Relaxed structures: ZrS3

In ZrS3, one S atom in 36 (site 2 of 3) was replaced by Al, Zn or Ga. All runs used one cell of 48 atoms, in which the atoms and the lattice relaxed.

ZrS3 (P21/m), relaxed in rVV10:
{"group": "P2_1/m", "cell": {"a": 5.194, "b": 3.674, "c": 9.048, "beta": 96.87}, "sites": [["S", "2e", 0.0242, 0.75, 0.8297], ["S", "2e", 0.2617, 0.25, 0.5544], ["S", "2e", 0.379, 0.25, 0.1656], ["Zr", "2e", 0.2176, 0.75, 0.344]]}

Al substituting for S (site 2 of 3) in ZrS3 (P21/m), 1 in 36, spin-polarized, relaxed in rVV10:
48
Lattice="-4.3064 0 -9.142 10.3624 0 0.3618 0 -10.9746 0" pbc="T T T"
S -2.311 -10.053 -7.626
S 2.96 -9.952 -7.621
S 2.96 -6.509 -7.621
S -2.311 -6.409 -7.626
S -2.335 -2.744 -7.607
S 0.855 -2.744 -7.463
S 2.955 -2.744 -7.454
S 0.84 -10.065 -7.439
S 0.84 -6.397 -7.439
S 5.94 -10.063 -7.228
S 5.94 -6.399 -7.228
S 5.927 -2.744 -7.242
Zr 1.839 -8.231 -5.82
Zr 1.873 -4.533 -5.843
Zr 1.873 -0.955 -5.843
Zr 6.996 -8.231 -5.665
Zr 6.973 -4.58 -5.665
Zr 6.973 -0.907 -5.665
S -0.784 -8.231 -5.082
S -0.791 -4.513 -5.129
S -0.791 -0.974 -5.129
S 4.388 -8.231 -4.778
S 4.363 -4.634 -4.79
S 4.363 -0.854 -4.79
S 1.753 -10.075 -3.981
S 1.753 -6.387 -3.981
S 1.746 -2.744 -3.961
S 6.935 -2.744 -3.775
S 6.964 -10.045 -3.748
S 6.964 -6.417 -3.748
Zr -0.844 -10.165 -3.3
Zr -0.844 -6.297 -3.3
Zr -0.874 -2.744 -3.172
Zr 4.315 -2.744 -2.958
Zr 4.277 -9.961 -2.766
Zr 4.277 -6.501 -2.766
S 2.787 -8.231 -1.647
S 0.154 -4.597 -1.578
S 0.154 -0.89 -1.578
S 5.32 -4.554 -1.309
S 8.423 -4.61 -1.252
S 3.222 -4.541 -1.348
S 3.222 -0.946 -1.348
S 5.32 -0.933 -1.309
S 8.423 -0.877 -1.252
S 5.607 -8.231 -1.197
S 9.571 -8.231 -1.108
Al 7.548 -8.231 -0.187

Al substituting for S (site 2 of 3) in ZrS3 (P21/m), 1 in 36, spin-polarized, relaxed in r2SCAN+D3(BJ):
48
Lattice="-4.2181 0 -9.0303 10.2624 0 0.3044 0 -10.8516 0" pbc="T T T"
S 2.932 -9.849 -7.566
S 2.932 -6.428 -7.566
S -2.305 -9.941 -7.534
S -2.305 -6.337 -7.534
S -2.32 -2.713 -7.51
S 0.863 -9.945 -7.386
S 0.863 -6.333 -7.386
S 0.858 -2.713 -7.387
S 2.92 -2.713 -7.393
S 5.892 -9.951 -7.167
S 5.892 -6.327 -7.167
S 5.878 -2.713 -7.187
Zr 1.845 -8.139 -5.773
Zr 1.87 -4.481 -5.791
Zr 1.87 -0.945 -5.791
Zr 6.944 -8.139 -5.628
Zr 6.922 -4.526 -5.633
Zr 6.922 -0.899 -5.633
S -0.761 -4.467 -5.08
S -0.761 -0.959 -5.08
S -0.751 -8.139 -5.038
S 4.367 -8.139 -4.756
S 4.343 -4.582 -4.764
S 4.343 -0.844 -4.764
S 1.764 -9.962 -3.956
S 1.764 -6.315 -3.956
S 1.76 -2.713 -3.929
S 6.897 -2.713 -3.767
S 6.923 -9.936 -3.745
S 6.923 -6.341 -3.745
Zr -0.804 -10.046 -3.264
Zr -0.804 -6.232 -3.264
Zr -0.826 -2.713 -3.146
Zr 4.307 -2.713 -2.955
Zr 4.261 -9.848 -2.766
Zr 4.261 -6.43 -2.766
S 2.79 -8.139 -1.657
S 0.194 -4.549 -1.574
S 0.194 -0.876 -1.574
S 3.243 -4.488 -1.353
S 3.243 -0.938 -1.353
S 5.611 -8.139 -1.256
S 8.399 -4.555 -1.289
S 5.306 -4.506 -1.334
S 5.306 -0.92 -1.334
S 8.399 -0.871 -1.289
S 9.473 -8.139 -1.139
Al 7.485 -8.139 -0.194

Zn substituting for S (site 2 of 3) in ZrS3 (P21/m), 1 in 36, relaxed in rVV10 (doubtful: the k-mesh, or the interpolation on it, may be too coarse):
48
Lattice="-4.0591 0 -9.0614 10.1991 0 0.1498 0 -11.0246 0" pbc="T T T"
S -2.226 -2.756 -7.644
S -1.979 -10.112 -7.514
S -1.979 -6.425 -7.514
S 0.795 -2.756 -7.488
S 2.886 -2.756 -7.527
S 0.626 -10.105 -7.416
S 3.196 -10.08 -7.441
S 5.818 -10.102 -7.407
S 3.196 -6.457 -7.441
S 0.626 -6.432 -7.416
S 5.818 -6.435 -7.407
S 5.88 -2.756 -7.43
Zr 1.836 -8.268 -5.967
Zr 1.84 -4.626 -5.956
Zr 1.84 -0.886 -5.956
Zr 6.988 -8.268 -5.939
Zr 6.955 -4.627 -5.907
Zr 6.955 -0.886 -5.907
S -0.695 -8.268 -4.986
S -0.717 -4.527 -5.044
S -0.717 -0.985 -5.044
S 4.4 -8.268 -4.89
S 4.373 -4.597 -4.945
S 4.373 -0.915 -4.945
S 1.814 -2.756 -4.058
S 1.814 -10.071 -3.989
S 6.943 -10.102 -3.965
S 1.814 -6.466 -3.989
S 6.943 -6.435 -3.965
S 6.924 -2.756 -3.988
Zr -0.748 -10.187 -3.21
Zr -0.748 -6.35 -3.21
Zr 4.375 -10.132 -3.05
Zr 4.375 -6.405 -3.05
Zr -0.745 -2.756 -3.112
Zr 4.364 -2.756 -3.061
S 5.513 -8.268 -1.552
S 0.302 -4.633 -1.555
S 0.302 -0.879 -1.555
S 3.311 -4.581 -1.468
S 5.41 -4.589 -1.469
S 3.311 -0.931 -1.468
S 5.41 -0.923 -1.469
S 3.42 -8.268 -1.362
S 8.405 -4.61 -1.392
S 8.405 -0.902 -1.392
S 9.195 -8.268 -1.34
Zn 7.363 -8.268 0.071

Zn substituting for S (site 2 of 3) in ZrS3 (P21/m), 1 in 36, relaxed in r2SCAN+D3(BJ) (doubtful: the k-mesh, or the interpolation on it, may be too coarse):
48
Lattice="-3.9681 0 -8.9556 10.0578 0 0.1089 0 -10.909 0" pbc="T T T"
S -2.189 -2.727 -7.551
S 2.852 -2.727 -7.457
S -1.945 -10.005 -7.422
S 3.158 -9.971 -7.373
S -1.945 -6.359 -7.422
S 3.158 -6.393 -7.373
S 0.794 -2.727 -7.412
S 5.809 -2.727 -7.377
S 0.625 -9.993 -7.343
S 5.741 -9.994 -7.348
S 0.625 -6.37 -7.343
S 5.741 -6.37 -7.348
Zr 1.827 -8.182 -5.911
Zr 6.903 -8.182 -5.901
Zr 1.829 -4.579 -5.904
Zr 6.872 -4.577 -5.873
Zr 1.829 -0.876 -5.904
Zr 6.872 -0.877 -5.873
S -0.689 -4.483 -4.991
S -0.689 -0.971 -4.991
S -0.667 -8.182 -4.933
S 4.358 -8.182 -4.859
S 4.331 -4.55 -4.915
S 4.331 -0.904 -4.915
S 1.812 -9.967 -3.96
S 6.865 -9.997 -3.954
S 1.812 -6.396 -3.96
S 6.865 -6.366 -3.954
S 1.812 -2.727 -4.031
S 6.851 -2.727 -3.978
Zr -0.716 -10.076 -3.174
Zr -0.716 -6.287 -3.174
Zr -0.706 -2.727 -3.085
Zr 4.331 -2.727 -3.054
Zr 4.342 -10.024 -3.04
Zr 4.342 -6.339 -3.04
S 5.463 -8.182 -1.547
S 0.327 -4.585 -1.548
S 3.301 -4.533 -1.476
S 5.365 -4.54 -1.483
S 0.327 -0.869 -1.548
S 3.301 -0.922 -1.476
S 5.365 -0.914 -1.483
S 3.402 -8.182 -1.377
S 9.031 -8.182 -1.366
S 8.323 -4.559 -1.419
S 8.323 -0.896 -1.419
Zn 7.251 -8.182 0.071

Ga substituting for S (site 2 of 3) in ZrS3 (P21/m), 1 in 36, relaxed in rVV10:
48
Lattice="-3.7543 0 -9.0671 10.3876 0 -0.2871 0 -10.9667 0" pbc="T T T"
S 6.102 -10.059 -7.759
S 6.102 -6.392 -7.759
S 6.106 -2.742 -7.765
S 3.012 -10.082 -7.691
S 3.012 -6.368 -7.691
S 0.952 -2.742 -7.672
S 3.052 -2.742 -7.694
S -2.191 -10.057 -7.567
S 0.915 -10.063 -7.649
S -2.191 -6.393 -7.567
S 0.915 -6.388 -7.649
S -2.186 -2.742 -7.534
Zr 7.217 -8.225 -6.204
Zr 7.207 -4.557 -6.183
Zr 7.207 -0.926 -6.183
Zr 2.004 -8.225 -6.086
Zr 2.016 -4.547 -6.073
Zr 2.016 -0.936 -6.073
S -0.565 -8.225 -5.154
S 4.628 -8.225 -5.215
S 4.635 -4.572 -5.208
S 4.635 -0.911 -5.208
S -0.556 -4.504 -5.141
S -0.556 -0.979 -5.141
S 7.275 -10.019 -4.269
S 7.275 -6.431 -4.269
S 7.252 -2.742 -4.285
S 2.052 -10.052 -4.193
S 2.052 -6.398 -4.193
S 2.053 -2.742 -4.166
Zr -0.487 -10.119 -3.316
Zr 4.648 -10.051 -3.311
Zr 4.648 -6.399 -3.311
Zr -0.487 -6.331 -3.316
Zr 4.666 -2.742 -3.311
Zr -0.536 -2.742 -3.18
S 8.876 -4.665 -1.857
S 8.876 -0.818 -1.857
S 0.041 -8.225 -1.695
S 3.532 -8.225 -1.748
S 5.656 -8.225 -1.707
S 3.653 -4.571 -1.689
S 5.752 -4.57 -1.749
S 3.653 -0.912 -1.689
S 5.752 -0.913 -1.749
S 0.58 -4.576 -1.648
S 0.58 -0.908 -1.648
Ga 8.348 -8.225 -0.479
